Relaxed structures: MgZnO2

Biaxial strain was applied to MgZnO2 in the (001) plane. Positive strain is tensile. Indices refer to the conventional cell of the ordered crystal (Pm). On the cubic axes of the simpler crystal in which Mg and Zn aren't told apart, (001) is of the type {111}. The atoms and the rest of the lattice relaxed, so that the only stress is the imposed one.

MgZnO2 (Pm), -1% biaxial strain in the (001) plane, relaxed in PBE (VASP):
{"group": "Pm", "cell": {"a": 5.207, "b": 3.01, "c": 7.469, "beta": 90.02}, "sites": [["Mg", "1a", 0.0002, 0, 0.0008], ["Mg", "1a", 0.6663, 0, 0.331], ["Mg", "1b", 0.167, 0.5, 0.3346], ["O", "1a", 0.3288, 0, 0.1722], ["O", "1a", 0.6698, 0, 0.835], ["O", "1a", 0, 0, 0.4931], ["O", "1b", 0.1632, 0.5, 0.838], ["O", "1b", 0.5002, 0.5, 0.4926], ["O", "1b", 0.8379, 0.5, 0.1688], ["Zn", "1a", 0.3339, 0, 0.6674], ["Zn", "1b", 0.5001, 0.5, 0.0035], ["Zn", "1b", 0.8326, 0.5, 0.6632]]}

MgZnO2 (Pm), -0.5% biaxial strain in the (001) plane, relaxed in PBE (VASP):
{"group": "Pm", "cell": {"a": 5.233, "b": 3.025, "c": 7.448, "beta": 90.02}, "sites": [["Mg", "1a", 0.0002, 0, 0.0006], ["Mg", "1a", 0.6663, 0, 0.3311], ["Mg", "1b", 0.167, 0.5, 0.3347], ["O", "1a", 0.3288, 0, 0.172], ["O", "1a", 0.6698, 0, 0.8349], ["O", "1a", 0, 0, 0.4932], ["O", "1b", 0.1631, 0.5, 0.8378], ["O", "1b", 0.5003, 0.5, 0.4927], ["O", "1b", 0.8379, 0.5, 0.1688], ["Zn", "1a", 0.334, 0, 0.6675], ["Zn", "1b", 0.5001, 0.5, 0.0034], ["Zn", "1b", 0.8326, 0.5, 0.6632]]}

MgZnO2 (Pm), +0.5% biaxial strain in the (001) plane, relaxed in PBE (VASP):
{"group": "Pm", "cell": {"a": 5.285, "b": 3.055, "c": 7.405, "beta": 90.03}, "sites": [["Mg", "1a", 0.0002, 0, 0.0003], ["Mg", "1a", 0.6663, 0, 0.3312], ["Mg", "1b", 0.1671, 0.5, 0.3348], ["O", "1a", 0.3289, 0, 0.1717], ["O", "1a", 0.6697, 0, 0.8349], ["O", "1a", 0, 0, 0.4936], ["O", "1b", 0.163, 0.5, 0.8374], ["O", "1b", 0.5003, 0.5, 0.4931], ["O", "1b", 0.838, 0.5, 0.1687], ["Zn", "1a", 0.3341, 0, 0.6678], ["Zn", "1b", 0.5001, 0.5, 0.0032], ["Zn", "1b", 0.8325, 0.5, 0.6633]]}

MgZnO2 (Pm), +1% biaxial strain in the (001) plane, relaxed in PBE (VASP):
{"group": "Pm", "cell": {"a": 5.312, "b": 3.071, "c": 7.384, "beta": 90.03}, "sites": [["Mg", "1a", 0.0002, 0, 0.0002], ["Mg", "1a", 0.6663, 0, 0.3312], ["Mg", "1b", 0.1671, 0.5, 0.3349], ["O", "1a", 0, 0, 0.4938], ["O", "1a", 0.3289, 0, 0.1715], ["O", "1a", 0.6696, 0, 0.8349], ["O", "1b", 0.1629, 0.5, 0.8372], ["O", "1b", 0.5003, 0.5, 0.4933], ["O", "1b", 0.838, 0.5, 0.1687], ["Zn", "1a", 0.3341, 0, 0.6679], ["Zn", "1b", 0.5001, 0.5, 0.0031], ["Zn", "1b", 0.8324, 0.5, 0.6633]]}

MgZnO2 (Pm), +1% biaxial strain in the (001) plane, other dimensions held, relaxed in PBE (VASP):
{"group": "Pm", "cell": {"a": 5.312, "b": 3.071, "c": 7.427, "beta": 90.02}, "sites": [["Mg", "1a", 0.0002, 0, 0.0002], ["Mg", "1a", 0.6662, 0, 0.3312], ["Mg", "1b", 0.1671, 0.5, 0.3349], ["O", "1a", 0.329, 0, 0.1716], ["O", "1a", 0.6696, 0, 0.8348], ["O", "1a", 0, 0, 0.4938], ["O", "1b", 0.163, 0.5, 0.8373], ["O", "1b", 0.5003, 0.5, 0.4933], ["O", "1b", 0.8379, 0.5, 0.1686], ["Zn", "1a", 0.3341, 0, 0.6679], ["Zn", "1b", 0.5001, 0.5, 0.0031], ["Zn", "1b", 0.8324, 0.5, 0.6633]]}
